Relaxed structures: LiNbS3

Biaxial strain was applied to LiNbS3 in the (0001) plane. Positive strain is tensile. The atoms and the rest of the lattice relaxed, so that the only stress is the imposed one.

LiNbS3 (R3c), unstable to distortion according to a learned potential, relaxed in r2SCAN:
{"group": "R3c", "cell": {"a": 6.299, "c": 17.048}, "sites": [["Li", "6a", 0, 0, 0.2078], ["Nb", "6a", 0, 0, 0.0024], ["S", "18b", 0.004, 0.3636, 0.2726]]}

LiNbS3 (R3c), unstable to distortion according to a learned potential, relaxed in r2SCAN+D3(BJ)-ATM:
{"group": "R3c", "cell": {"a": 6.257, "c": 16.941}, "sites": [["Li", "6a", 0, 0, 0.2066], ["Nb", "6a", 0, 0, 0.0035], ["S", "18b", 0.0043, 0.3607, 0.2727]]}

LiNbS3 (R3c), -1.5% biaxial strain in the (0001) plane, relaxed in r2SCAN:
{"group": "R3c", "cell": {"a": 6.204, "c": 17.238}, "sites": [["Li", "6a", 0, 0, 0.2053], ["Nb", "6a", 0, 0, 0.0033], ["S", "18b", 0.005, 0.3593, 0.2732]]}

LiNbS3 (R3c), -1.5% biaxial strain in the (0001) plane, relaxed in PBE:
{"group": "R3c", "cell": {"a": 6.23, "c": 17.229}, "sites": [["Li", "6a", 0, 0, 0.2951], ["Nb", "6a", 0, 0, 0.4955], ["S", "18b", 0.027, 0.3377, 0.0604]]}

LiNbS3 (R3c), -1.5% biaxial strain in the (0001) plane, relaxed in r2SCAN+D3(BJ)-ATM:
{"group": "R3c", "cell": {"a": 6.163, "c": 17.134}, "sites": [["Li", "6a", 0, 0, 0.2959], ["Nb", "6a", 0, 0, 0.4957], ["S", "18b", 0.023, 0.3384, 0.0601]]}

LiNbS3 (R3c), -3% biaxial strain in the (0001) plane, relaxed in r2SCAN:
{"group": "R3c", "cell": {"a": 6.11, "c": 17.442}, "sites": [["Li", "6a", 0, 0, 0.2971], ["Nb", "6a", 0, 0, 0.4961], ["S", "18b", 0.0218, 0.3393, 0.0595]]}

LiNbS3 (R3c), -3% biaxial strain in the (0001) plane, relaxed in PBE:
{"group": "R3c", "cell": {"a": 6.135, "c": 17.437}, "sites": [["Li", "6a", 0, 0, 0.2026], ["Nb", "6a", 0, 0, 0.0051], ["S", "18b", 0.0053, 0.3561, 0.2735]]}

LiNbS3 (R3c), -3% biaxial strain in the (0001) plane, relaxed in r2SCAN+D3(BJ)-ATM:
{"group": "R3c", "cell": {"a": 6.069, "c": 17.338}, "sites": [["Li", "6a", 0, 0, 0.2016], ["Nb", "6a", 0, 0, 0.005], ["S", "18b", 0.0058, 0.352, 0.2738]]}

LiNbS3 (R3c), -4.5% biaxial strain in the (0001) plane, relaxed in r2SCAN:
{"group": "R3c", "cell": {"a": 6.015, "c": 17.653}, "sites": [["Li", "6a", 0, 0, 0.2995], ["Nb", "6a", 0, 0, 0.4954], ["S", "18b", 0.0174, 0.34, 0.059]]}

LiNbS3 (R3c), -4.5% biaxial strain in the (0001) plane, relaxed in PBE:
{"group": "R3c", "cell": {"a": 6.04, "c": 17.657}, "sites": [["Li", "6a", 0, 0, 0.2998], ["Nb", "6a", 0, 0, 0.4944], ["S", "18b", 0.0182, 0.3395, 0.0592]]}

LiNbS3 (R3c), -4.5% biaxial strain in the (0001) plane, relaxed in r2SCAN+D3(BJ)-ATM:
{"group": "R3c", "cell": {"a": 5.975, "c": 17.56}, "sites": [["Li", "6a", 0, 0, 0.3005], ["Nb", "6a", 0, 0, 0.4945], ["S", "18b", 0.0146, 0.34, 0.059]]}

LiNbS3 (R3c), -4.5% biaxial strain in the (0001) plane, other dimensions held, relaxed in r2SCAN:
{"group": "R3c", "cell": {"a": 6.015, "c": 17.048}, "sites": [["Li", "6a", 0, 0, 0.3], ["Nb", "6a", 0, 0, 0.493], ["S", "18b", 0.0139, 0.3388, 0.0596]]}

LiNbS3 (R3c), -4.5% biaxial strain in the (0001) plane, other dimensions held, relaxed in PBE:
{"group": "R3c", "cell": {"a": 6.04, "c": 17.031}, "sites": [["Li", "6a", 0, 0, 0.3004], ["Nb", "6a", 0, 0, 0.4914], ["S", "18b", 0.0143, 0.3377, 0.06]]}

LiNbS3 (R3c), -4.5% biaxial strain in the (0001) plane, other dimensions held, relaxed in r2SCAN+D3(BJ)-ATM:
{"group": "R3c", "cell": {"a": 5.975, "c": 16.941}, "sites": [["Li", "6a", 0, 0, 0.3012], ["Nb", "6a", 0, 0, 0.4918], ["S", "18b", 0.0108, 0.3386, 0.0596]]}
